Relaxed structures: CsRb3I8

In CsRb3I8, every Cs atom was replaced by Li, Na or K. Each began in the structure of CsRb3I8, and the atoms and the lattice relaxed within its symmetry.

CsRb3I8 (Cm), relaxed in vdW-DF3-opt2 (Quantum ESPRESSO):
{"group": "Cm", "cell": {"a": 20.666, "b": 6.782, "c": 9.638, "beta": 116.09}, "sites": [["Cs", "2a", 0.1331, 0.5, 0.8611], ["I", "2a", 0.0494, 0.5, 0.1597], ["I", "2a", 0.0534, 0, 0.666], ["I", "2a", 0.1733, 0, 0.0356], ["I", "2a", 0.1746, 0.5, 0.5198], ["I", "2a", 0.3273, 0, 0.4725], ["I", "2a", 0.3344, 0.5, 0.9765], ["I", "2a", 0.4412, 0, 0.8344], ["I", "2a", 0.4476, 0.5, 0.3379], ["Rb", "2a", 0.133, 0, 0.3645], ["Rb", "2a", 0.3655, 0, 0.1379], ["Rb", "2a", 0.3672, 0.5, 0.6341]]}

CsRb3I8 (Cm), relaxed in rev-vdW-DF2 (CP2K):
{"group": "Cm", "cell": {"a": 21.08, "b": 6.868, "c": 9.695, "beta": 116.51}, "sites": [["Cs", "2a", 0.1315, 0.5, 0.8632], ["I", "2a", 0.0505, 0.5, 0.1655], ["I", "2a", 0.054, 0, 0.6666], ["I", "2a", 0.1758, 0, 0.04], ["I", "2a", 0.1781, 0.5, 0.526], ["I", "2a", 0.3254, 0, 0.4693], ["I", "2a", 0.3312, 0.5, 0.9699], ["I", "2a", 0.4402, 0, 0.8337], ["I", "2a", 0.4462, 0.5, 0.3319], ["Rb", "2a", 0.1325, 0, 0.3666], ["Rb", "2a", 0.3659, 0, 0.1355], ["Rb", "2a", 0.3687, 0.5, 0.6319]]}

Rb3LiI8 (Cm), unstable to distortion according to a learned potential, relaxed in vdW-DF3-opt2 (Quantum ESPRESSO):
{"group": "Cm", "cell": {"a": 21.008, "b": 6.513, "c": 8.359, "beta": 108.43}, "sites": [["I", "2a", 0.0581, 0.5, 0.0502], ["I", "2a", 0.0631, 0, 0.7224], ["I", "2a", 0.1531, 0.5, 0.5482], ["I", "2a", 0.1926, 0, 0.0139], ["I", "2a", 0.307, 0, 0.451], ["I", "2a", 0.3164, 0.5, 0.0354], ["I", "2a", 0.4346, 0, 0.7488], ["I", "2a", 0.4524, 0.5, 0.4054], ["Li", "2a", 0.1764, 0.5, 0.8929], ["Rb", "2a", 0.1173, 0, 0.345], ["Rb", "2a", 0.3307, 0.5, 0.6295], ["Rb", "2a", 0.3983, 0, 0.1573]]}

Rb3LiI8 (Cm), unstable to distortion according to a learned potential, relaxed in r2SCAN (our DFT code):
{"group": "Cm", "cell": {"a": 22.484, "b": 6.554, "c": 8.604, "beta": 109.93}, "sites": [["I", "2a", 0.0394, 0.5, 0.0666], ["I", "2a", 0.0655, 0, 0.7179], ["I", "2a", 0.1625, 0.5, 0.5346], ["I", "2a", 0.186, 0, 0.0062], ["I", "2a", 0.3081, 0, 0.4626], ["I", "2a", 0.3195, 0.5, 0.0274], ["I", "2a", 0.4286, 0, 0.7667], ["I", "2a", 0.4559, 0.5, 0.4153], ["Li", "2a", 0.194, 0.5, 0.8669], ["Rb", "2a", 0.1154, 0, 0.34], ["Rb", "2a", 0.3346, 0.5, 0.6276], ["Rb", "2a", 0.3905, 0, 0.1681]]}

Rb3LiI8 (Cm), unstable to distortion according to a learned potential, relaxed in rev-vdW-DF2 (CP2K):
{"group": "Cm", "cell": {"a": 21.44, "b": 6.583, "c": 8.377, "beta": 108.46}, "sites": [["I", "2a", 0.0584, 0.5, 0.0578], ["I", "2a", 0.0623, 0, 0.7209], ["I", "2a", 0.1563, 0.5, 0.5477], ["I", "2a", 0.1923, 0, 0.0133], ["I", "2a", 0.3069, 0, 0.4507], ["I", "2a", 0.3154, 0.5, 0.0344], ["I", "2a", 0.4356, 0, 0.7505], ["I", "2a", 0.4516, 0.5, 0.4003], ["Li", "2a", 0.1753, 0.5, 0.8953], ["Rb", "2a", 0.1175, 0, 0.3468], ["Rb", "2a", 0.3315, 0.5, 0.6271], ["Rb", "2a", 0.3969, 0, 0.1552]]}

Rb3NaI8 (Cm), relaxed in vdW-DF3-opt2 (Quantum ESPRESSO):
{"group": "Cm", "cell": {"a": 19.613, "b": 6.561, "c": 9.524, "beta": 113.7}, "sites": [["I", "2a", 0.0481, 0, 0.6392], ["I", "2a", 0.0641, 0.5, 0.1883], ["I", "2a", 0.158, 0, 0.9928], ["I", "2a", 0.1652, 0.5, 0.5446], ["I", "2a", 0.3103, 0.5, 0.9629], ["I", "2a", 0.3386, 0, 0.4851], ["I", "2a", 0.4414, 0.5, 0.3213], ["I", "2a", 0.4673, 0, 0.8578], ["Na", "2a", 0.1365, 0.5, 0.8657], ["Rb", "2a", 0.1406, 0, 0.3619], ["Rb", "2a", 0.3628, 0, 0.1302], ["Rb", "2a", 0.367, 0.5, 0.6503]]}

Rb3NaI8 (Cm), relaxed in r2SCAN (our DFT code):
{"group": "Cm", "cell": {"a": 19.997, "b": 6.687, "c": 9.585, "beta": 112.99}, "sites": [["I", "2a", 0.0456, 0, 0.6334], ["I", "2a", 0.0647, 0.5, 0.1891], ["I", "2a", 0.155, 0, 0.9793], ["I", "2a", 0.164, 0.5, 0.5371], ["I", "2a", 0.3093, 0.5, 0.9681], ["I", "2a", 0.3389, 0, 0.4936], ["I", "2a", 0.4427, 0.5, 0.3248], ["I", "2a", 0.4721, 0, 0.8678], ["Na", "2a", 0.1396, 0.5, 0.8622], ["Rb", "2a", 0.1426, 0, 0.3589], ["Rb", "2a", 0.3598, 0, 0.1329], ["Rb", "2a", 0.3658, 0.5, 0.6527]]}

Rb3KI8 (Cm), relaxed in vdW-DF3-opt2 (Quantum ESPRESSO):
{"group": "Cm", "cell": {"a": 20.227, "b": 6.617, "c": 9.549, "beta": 115.47}, "sites": [["I", "2a", 0.0531, 0, 0.6603], ["I", "2a", 0.057, 0.5, 0.1689], ["I", "2a", 0.1696, 0.5, 0.5344], ["I", "2a", 0.1696, 0, 0.0211], ["I", "2a", 0.3229, 0.5, 0.968], ["I", "2a", 0.3296, 0, 0.4721], ["I", "2a", 0.4452, 0.5, 0.3334], ["I", "2a", 0.4514, 0, 0.8391], ["K", "2a", 0.1342, 0.5, 0.866], ["Rb", "2a", 0.1345, 0, 0.3637], ["Rb", "2a", 0.3663, 0.5, 0.6387], ["Rb", "2a", 0.3667, 0, 0.1342]]}

Rb3KI8 (Cm), relaxed in r2SCAN (our DFT code):
{"group": "Cm", "cell": {"a": 20.449, "b": 6.741, "c": 9.794, "beta": 115.3}, "sites": [["I", "2a", 0.0503, 0, 0.6529], ["I", "2a", 0.0547, 0.5, 0.1637], ["I", "2a", 0.1645, 0, 0.0074], ["I", "2a", 0.1657, 0.5, 0.5221], ["I", "2a", 0.3266, 0.5, 0.979], ["I", "2a", 0.3344, 0, 0.4859], ["I", "2a", 0.4475, 0.5, 0.3394], ["I", "2a", 0.4545, 0, 0.8474], ["K", "2a", 0.1365, 0.5, 0.8573], ["Rb", "2a", 0.1369, 0, 0.3568], ["Rb", "2a", 0.3639, 0, 0.1417], ["Rb", "2a", 0.3645, 0.5, 0.6464]]}

Rb3KI8 (Cm), relaxed in rev-vdW-DF2 (CP2K):
{"group": "Cm", "cell": {"a": 20.591, "b": 6.695, "c": 9.603, "beta": 115.73}, "sites": [["I", "2a", 0.0543, 0, 0.6648], ["I", "2a", 0.0578, 0.5, 0.1701], ["I", "2a", 0.1715, 0.5, 0.5379], ["I", "2a", 0.1725, 0, 0.0261], ["I", "2a", 0.321, 0.5, 0.9646], ["I", "2a", 0.3266, 0, 0.4669], ["I", "2a", 0.4445, 0.5, 0.3323], ["I", "2a", 0.4502, 0, 0.8346], ["K", "2a", 0.1336, 0.5, 0.8683], ["Rb", "2a", 0.1331, 0, 0.3651], ["Rb", "2a", 0.3666, 0.5, 0.6364], ["Rb", "2a", 0.3682, 0, 0.1328]]}
